Relaxed structures: In2Si2O7

In In2Si2O7, one Si atom in 8 was replaced by Cr or Nb. All runs used one cell of 44 atoms, in which the atoms and the lattice relaxed.

In2Si2O7 (Fd-3m), relaxed in HISS:
{"group": "Fd-3m", "origin": 2, "cell": {"a": 9.359}, "sites": [["In", "16c", 0, 0, 0], ["O", "8a", 0.125, 0.125, 0.125], ["O", "48f", 0.0713, 0.375, 0.875], ["Si", "16d", 0, 0, 0.5]]}

Cr substituting for Si in In2Si2O7 (Fd-3m), 1 in 8, spin-polarized, relaxed in r2SCAN:
{"group": "P2/m", "cell": {"a": 6.748, "b": 6.662, "c": 9.469, "beta": 90.46}, "sites": [["Cr", "1d", 0.5, 0, 0], ["In", "1b", 0, 0.5, 0], ["In", "1c", 0, 0, 0.5], ["In", "1e", 0.5, 0.5, 0], ["In", "1g", 0.5, 0, 0.5], ["In", "4o", 0.2457, 0.2505, 0.7491], ["O", "2m", 0.2367, 0, 0.9193], ["O", "2m", 0.251, 0, 0.6228], ["O", "2m", 0.2513, 0, 0.32], ["O", "2n", 0.2478, 0.5, 0.1825], ["O", "2n", 0.2487, 0.5, 0.877], ["O", "2n", 0.2493, 0.5, 0.5737], ["O", "4o", 0.0533, 0.303, 0.3755], ["O", "4o", 0.0623, 0.198, 0.1229], ["O", "4o", 0.4421, 0.3043, 0.3784], ["O", "4o", 0.4495, 0.2046, 0.1317], ["Si", "1a", 0, 0, 0], ["Si", "1f", 0, 0.5, 0.5], ["Si", "1h", 0.5, 0.5, 0.5], ["Si", "4o", 0.25, 0.2519, 0.252]]}

Cr substituting for Si in In2Si2O7 (Fd-3m), 1 in 8, spin-polarized, relaxed in PBEsol:
{"group": "P2/m", "cell": {"a": 6.734, "b": 6.686, "c": 9.487, "beta": 90.51}, "sites": [["Cr", "1d", 0.5, 0, 0], ["In", "1b", 0, 0.5, 0], ["In", "1c", 0, 0, 0.5], ["In", "1e", 0.5, 0.5, 0], ["In", "1g", 0.5, 0, 0.5], ["In", "4o", 0.2476, 0.2514, 0.7485], ["O", "2m", 0.2403, 0, 0.9222], ["O", "2m", 0.2513, 0, 0.6239], ["O", "2m", 0.2517, 0, 0.3208], ["O", "2n", 0.244, 0.5, 0.1823], ["O", "2n", 0.2479, 0.5, 0.8761], ["O", "2n", 0.2496, 0.5, 0.573], ["O", "4o", 0.0524, 0.3025, 0.3756], ["O", "4o", 0.0592, 0.197, 0.1236], ["O", "4o", 0.4432, 0.3042, 0.3778], ["O", "4o", 0.4478, 0.2067, 0.1302], ["Si", "1a", 0, 0, 0], ["Si", "1f", 0, 0.5, 0.5], ["Si", "1h", 0.5, 0.5, 0.5], ["Si", "4o", 0.2494, 0.2518, 0.2517]]}

Cr substituting for Si in In2Si2O7 (Fd-3m), 1 in 8, spin-polarized, relaxed in r2SCAN+rVV10:
{"group": "P2/m", "cell": {"a": 6.731, "b": 6.65, "c": 9.449, "beta": 90.42}, "sites": [["Cr", "1d", 0.5, 0, 0], ["In", "1b", 0, 0.5, 0], ["In", "1c", 0, 0, 0.5], ["In", "1e", 0.5, 0.5, 0], ["In", "1g", 0.5, 0, 0.5], ["In", "4o", 0.2459, 0.2505, 0.7491], ["O", "2m", 0.2369, 0, 0.9193], ["O", "2m", 0.2509, 0, 0.6228], ["O", "2m", 0.2512, 0, 0.3201], ["O", "2n", 0.2479, 0.5, 0.1823], ["O", "2n", 0.2488, 0.5, 0.8769], ["O", "2n", 0.2493, 0.5, 0.5736], ["O", "4o", 0.0532, 0.303, 0.3755], ["O", "4o", 0.0622, 0.1981, 0.1229], ["O", "4o", 0.4424, 0.3041, 0.3783], ["O", "4o", 0.4496, 0.2046, 0.1317], ["Si", "1a", 0, 0, 0], ["Si", "1f", 0, 0.5, 0.5], ["Si", "1h", 0.5, 0.5, 0.5], ["Si", "4o", 0.25, 0.2518, 0.252]]}

Cr substituting for Si in In2Si2O7 (Fd-3m), 1 in 8, spin-polarized, relaxed in HISS:
{"group": "P2/m", "cell": {"a": 6.691, "b": 6.612, "c": 9.396, "beta": 90.47}, "sites": [["Cr", "1d", 0.5, 0, 0], ["In", "1b", 0, 0.5, 0], ["In", "1c", 0, 0, 0.5], ["In", "1e", 0.5, 0.5, 0], ["In", "1g", 0.5, 0, 0.5], ["In", "4o", 0.246, 0.2509, 0.7487], ["O", "2m", 0.2376, 0, 0.9194], ["O", "2m", 0.2509, 0, 0.6231], ["O", "2m", 0.2511, 0, 0.3203], ["O", "2n", 0.2476, 0.5, 0.1822], ["O", "2n", 0.2485, 0.5, 0.8767], ["O", "2n", 0.2494, 0.5, 0.5737], ["O", "4o", 0.0528, 0.3029, 0.3755], ["O", "4o", 0.0617, 0.1979, 0.1229], ["O", "4o", 0.4425, 0.3041, 0.3781], ["O", "4o", 0.4498, 0.2047, 0.131], ["Si", "1a", 0, 0, 0], ["Si", "1f", 0, 0.5, 0.5], ["Si", "1h", 0.5, 0.5, 0.5], ["Si", "4o", 0.2499, 0.2519, 0.2519]]}

Cr substituting for Si in In2Si2O7 (Fd-3m), 1 in 8, spin-polarized, relaxed in HSE06:
{"group": "P2/m", "cell": {"a": 6.729, "b": 6.648, "c": 9.447, "beta": 90.45}, "sites": [["Cr", "1d", 0.5, 0, 0], ["In", "1b", 0, 0.5, 0], ["In", "1c", 0, 0, 0.5], ["In", "1e", 0.5, 0.5, 0], ["In", "1g", 0.5, 0, 0.5], ["In", "4o", 0.2456, 0.2508, 0.7489], ["O", "2m", 0.2376, 0, 0.9196], ["O", "2m", 0.2509, 0, 0.6231], ["O", "2m", 0.2511, 0, 0.3203], ["O", "2n", 0.2478, 0.5, 0.1822], ["O", "2n", 0.2487, 0.5, 0.8768], ["O", "2n", 0.2493, 0.5, 0.5737], ["O", "4o", 0.053, 0.3029, 0.3755], ["O", "4o", 0.0616, 0.1981, 0.123], ["O", "4o", 0.4426, 0.3041, 0.3781], ["O", "4o", 0.4494, 0.2043, 0.1312], ["Si", "1a", 0, 0, 0], ["Si", "1f", 0, 0.5, 0.5], ["Si", "1h", 0.5, 0.5, 0.5], ["Si", "4o", 0.25, 0.2519, 0.252]]}

Nb substituting for Si in In2Si2O7 (Fd-3m), 1 in 8, relaxed in r2SCAN:
44
Lattice="-0.0813 -4.8402 -4.8349 -0.0041 -4.7366 4.7314 -9.5676 -0.0855 -0.0772" pbc="T T T"
O -1.95 -4.858 -4.831
O -0.176 -4.901 -2.837
O -7.297 -7.256 -2.513
O -2.53 -5.427 -2.498
O -2.451 -2.477 -2.466
O -7.142 -4.398 -2.399
O -9.173 -2.39 -2.375
O -4.789 -4.825 -1.929
Si -1.344 -8.374 -1.312
Si -3.693 -6.068 -1.31
In -1.409 -3.816 -1.274
Si -5.959 -3.653 -1.259
Si -8.396 -1.266 -1.254
In -8.236 -5.929 -1.201
In -3.497 -1.227 -1.169
O -2.577 -7.282 -0.683
O -7.196 -2.481 -0.626
O -0.209 -7.589 -0.144
O -4.824 -6.662 -0.098
O -2.934 -4.853 -0.059
O -9.593 -4.815 -0.085
O -4.767 -2.956 -0.093
O -6.61 -4.773 -0.048
O -9.517 -1.852 0.006
O -7.17 -7.116 0.349
O -2.412 -2.439 0.437
Nb -8.465 -8.421 1.042
In -3.74 -8.328 1.049
Si -5.978 -5.987 1.078
Si -3.603 -3.634 1.115
In -8.518 -3.523 1.138
In -5.928 -1.368 1.06
In -1.247 -5.9 1.207
Si -1.242 -1.241 1.182
O -4.784 -4.826 1.775
O -5.365 -7.217 2.247
O -7.213 -5.362 2.243
O -2.435 -4.305 2.329
O -0.659 -2.453 2.291
O -4.314 -2.43 2.298
O -9.565 -4.768 2.851
In -5.966 -3.741 3.328
O -7.603 -4.855 4.587
O -4.785 -4.775 4.688

Nb substituting for Si in In2Si2O7 (Fd-3m), 1 in 8, relaxed in PBEsol:
44
Lattice="-0.0781 -4.851 -4.8445 -0.0061 -4.7437 4.7374 -9.5838 -0.0844 -0.0721" pbc="T T T"
O -1.959 -4.877 -4.847
O -0.178 -4.905 -2.86
O -7.306 -7.258 -2.507
O -2.538 -5.437 -2.508
O -2.445 -2.486 -2.472
O -7.165 -4.372 -2.393
O -4.807 -4.84 -1.943
Si -1.349 -8.394 -1.316
Si -3.702 -6.083 -1.315
In -1.418 -3.84 -1.28
Si -5.966 -3.655 -1.259
In -8.23 -5.925 -1.192
Si -8.406 -1.263 -1.248
In -3.505 -1.236 -1.175
O -2.587 -7.302 -0.684
O -7.196 -2.47 -0.61
O -0.214 -7.624 -0.139
O -4.844 -6.685 -0.105
O -2.941 -4.873 -0.064
O -9.605 -4.826 -0.085
O -4.768 -2.965 -0.096
O -6.622 -4.778 -0.044
O -9.532 -1.861 0.008
O -7.194 -7.12 0.379
O -2.413 -2.451 0.433
Nb -8.485 -8.431 1.046
In -3.744 -8.345 1.044
Si -5.987 -5.996 1.085
Si -3.605 -3.644 1.113
In -5.933 -1.379 1.058
In -1.238 -5.907 1.22
In -8.538 -3.52 1.151
Si -1.246 -1.245 1.179
O -4.787 -4.838 1.776
O -5.364 -7.223 2.256
O -7.218 -5.355 2.259
O -2.437 -4.316 2.328
O -0.658 -2.453 2.3
O -4.323 -2.437 2.298
O -9.172 -7.135 2.36
O -9.585 -4.778 2.851
In -5.97 -3.745 3.328
O -7.632 -4.85 4.605
O -4.799 -4.785 4.692

Nb substituting for Si in In2Si2O7 (Fd-3m), 1 in 8, relaxed in r2SCAN+rVV10:
44
Lattice="-0.0757 -4.818 -4.8144 -0.001 -4.729 4.7255 -9.5443 -0.0767 -0.0748" pbc="T T T"
O -1.942 -4.821 -4.808
Nb -8.433 -3.672 -3.668
O -0.172 -4.885 -2.822
O -7.27 -7.23 -2.5
O -2.517 -5.389 -2.481
O -2.445 -2.456 -2.453
O -7.114 -4.394 -2.389
O -9.17 -2.377 -2.37
O -4.774 -4.803 -1.913
Si -1.325 -8.347 -1.302
Si -3.668 -6.033 -1.289
Si -8.379 -1.258 -1.254
In -8.237 -5.93 -1.192
In -1.377 -3.749 -1.246
Si -5.948 -3.638 -1.242
In -3.516 -1.217 -1.184
O -2.54 -7.236 -0.659
O -7.192 -2.482 -0.626
O -4.845 -9.579 -0.127
O -0.181 -7.55 -0.147
O -4.789 -6.638 -0.076
O -9.569 -4.793 -0.079
O -2.924 -4.819 -0.054
O -4.766 -2.937 -0.074
O -6.595 -4.763 -0.038
O -9.507 -1.847 -0.003
O -7.125 -7.113 0.34
O -2.415 -2.416 0.438
In -3.705 -8.32 1.066
Si -5.958 -5.971 1.086
Si -3.595 -3.612 1.125
In -8.48 -3.522 1.135
In -5.912 -1.342 1.082
In -1.26 -5.896 1.175
Si -1.241 -1.232 1.181
O -4.774 -4.805 1.79
O -7.199 -5.357 2.24
O -5.339 -7.191 2.264
O -2.426 -4.291 2.331
O -4.295 -2.418 2.309
O -0.653 -2.45 2.279
O -9.534 -4.748 2.851
In -5.953 -3.71 3.352
O -7.572 -4.855 4.582

Nb substituting for Si in In2Si2O7 (Fd-3m), 1 in 8, relaxed in HSE06:
44
Lattice="-0.0849 -4.8392 -4.8336 -0.0057 -4.7221 4.7167 -9.5521 -0.0908 -0.0794" pbc="T T T"
O -1.949 -4.866 -4.83
O -0.179 -4.89 -2.837
O -7.286 -7.251 -2.524
O -2.531 -5.428 -2.502
O -2.458 -2.482 -2.462
O -7.143 -4.384 -2.397
O -4.782 -4.818 -1.94
Si -1.348 -8.364 -1.311
Si -3.699 -6.07 -1.326
In -1.421 -3.844 -1.294
Si -5.948 -3.65 -1.269
Si -8.383 -1.266 -1.252
In -8.203 -5.906 -1.203
In -3.45 -1.214 -1.147
O -2.594 -7.288 -0.692
O -7.176 -2.471 -0.631
O -0.228 -7.577 -0.136
O -4.83 -6.654 -0.115
O -2.927 -4.856 -0.066
O -9.581 -4.807 -0.088
O -6.592 -4.761 -0.056
O -4.748 -2.952 -0.111
O -9.488 -1.847 0.016
O -7.179 -7.094 0.343
O -2.4 -2.442 0.431
Nb -8.451 -8.403 1.029
In -3.771 -8.298 1.042
In -5.927 -1.398 1.014
Si -5.973 -5.976 1.064
Si -3.591 -3.634 1.103
In -1.243 -5.905 1.192
In -8.531 -3.513 1.151
Si -1.235 -1.237 1.183
O -4.773 -4.822 1.762
O -5.369 -7.209 2.219
O -7.202 -5.348 2.232
O -9.171 -7.11 2.341
O -2.426 -4.307 2.318
O -4.311 -2.429 2.279
O -0.666 -2.444 2.294
O -9.544 -4.752 2.849
In -5.957 -3.753 3.292
O -7.586 -4.834 4.576
O -4.775 -4.767 4.667
